Crystal record: K2SnSTe2 (P3m1)

This crystal was built from In2GeSTe2 (P3m1; itself made from InTe by substitution) by replacing Ge by Sn, then replacing In by K.

How was it computed?
Structure relaxed by PBEsol in a DFT program. Relaxed separately: the hybrid HSE06 and the machine-learned potential PET-MAD-S 1.6.

Computing times, on virtual CPUs of a shared AMD EPYC server
Method | k-points | One run
PBEsol | 9×9×3 | 33 s on 1 CPU
r2SCAN | 9×9×3 | 27 s on 1 CPU
HSE06 | 7×7×3 | 55 s on 4 CPUs
PET-MAD-S 1.6 | n/a | under 1 s on 1 CPU
One run is the wall time to compute the 6-atom cell from scratch, at fixed geometry with those k-points, plus any analysis of its bands, orbitals and charges, which differs between methods.

The cell's proportions changed by 32% as it relaxed. A machine-learned potential finds that this structure, once disturbed, distorts and gains at least 78 meV per atom. The formation energy's elemental references include the S8 molecule. HSE06 tends to make a metal's bands too wide and its moments too large, so a GGA is often nearer to measurement. The density of states is a broadened average over interpolated bands, and can be 20% or more from the value at the Fermi level itself.

Where are the atoms?
The crystal is trigonal, P3m1 (No. 156), with a = 4.098 Å, c = 13.042 Å. Its sites are S 1c (2/3, 1/3, 0.8693); Sn 1a (0, 0, 0.9805); K 1c (2/3, 1/3, 0.3204), 1b (1/3, 2/3, 0.7031); Te 1b (1/3, 2/3, 0.1174), 1a (0, 0, 0.5093).

What does the calculation predict?
Formation energy (eV/atom): PBEsol gives −0.586, HSE06 gives −0.583, PET-MAD-S 1.6 gives −0.734
Volume per atom (Å³): PBEsol gives 31.62, HSE06 gives 32.68, PET-MAD-S 1.6 gives 32.88
Bulk modulus (GPa): PET-MAD-S 1.6 gives 27
Density of states at E_F (states/eV per atom): PBEsol gives 0.66, HSE06 gives 0.72
Highest phonon at Γ (cm⁻¹): PBEsol gives 219, HSE06 gives 210, PET-MAD-S 1.6 gives 219

It has no band gap in PBEsol, and the states at the Fermi level are mainly Te p. It has none in HSE06 either.

What is known of its stability?
At 0 K, PBEsol finds almost no stiffness against one strain.